Crystal record: RbKS (P4/nmm)

This crystal was modelled from RbLiS (P4/nmm) by replacing Li by K.

How was it computed?
We optimised the atoms and lattice with plane-wave HSE06 in VASP, keeping the symmetry. We then ran rSCAN (Quantum ESPRESSO) on the result. For comparison we relaxed it with r2SCAN (VASP) and the machine-learned potential SevenNet-0+D3(BJ).

Computing times, on virtual CPUs of a shared Intel Xeon server
Method | k-points | One run
HSE06 (VASP) | 5×5×3 | not given
r2SCAN (VASP) | 6×6×3 | not given
rSCAN (Quantum ESPRESSO) | 6×6×3 | 2.8 min on 2 CPUs
rMGGAC (VASP) | 6×6×3 | not given
RS-DDH (VASP) | 3×3×2 | not given
SevenNet-0+D3(BJ) | n/a | under 1 s on 1 CPU
One run is the wall time to compute the 6-atom cell from scratch, at fixed geometry with those k-points, plus any analysis of its bands, orbitals and charges, which differs between methods. One run of RS-DDH (VASP) leaves out the run for its permittivity. Semilocal runs correct the energies, forces and stresses of HSE06 (VASP) for a coarse k-mesh, and a single run's time leaves them out.

The formation energy's elemental references include the S8 molecule.

Where are the atoms?
{"space_group": "P4/nmm (No. 129, origin choice 1)", "abc_angstrom": [5.008, 5.008, 8.15], "angles": [90, 90, 90], "sites": [["K", "2a", 0, 0, 0], ["S", "2c", 0, 0.5, 0.2332], ["Rb", "2c", 0.5, 0, 0.3687]]}

What does the calculation predict?
Property | Method and value
Band gap (eV) | HSE06 gives 3.11, r2SCAN gives 2.69, rSCAN gives 2.52
Formation energy (eV/atom) | HSE06 gives −1.067, r2SCAN gives −1.215, SevenNet-0+D3(BJ) gives −1.154
Volume per atom (Å³) | HSE06 gives 34.06, r2SCAN gives 33.61, SevenNet-0+D3(BJ) gives 32.98
Bulk modulus (GPa) | SevenNet-0+D3(BJ) gives 19
Harmonic-mean electron mass (m_e) | r2SCAN gives 0.331
Harmonic-mean hole mass (m_e) | r2SCAN gives 1.93

In HSE06 the gap is direct; the valence edge is mainly S p; the conduction edge is mainly S s, Rb s and K s. The hybrid RS-DDH in the program VASP disagrees on the band gap, giving 4.02 eV.

What is known of its stability?
At 0 K, PBEsol in the program GPAW finds no imaginary vibration at the zone centre.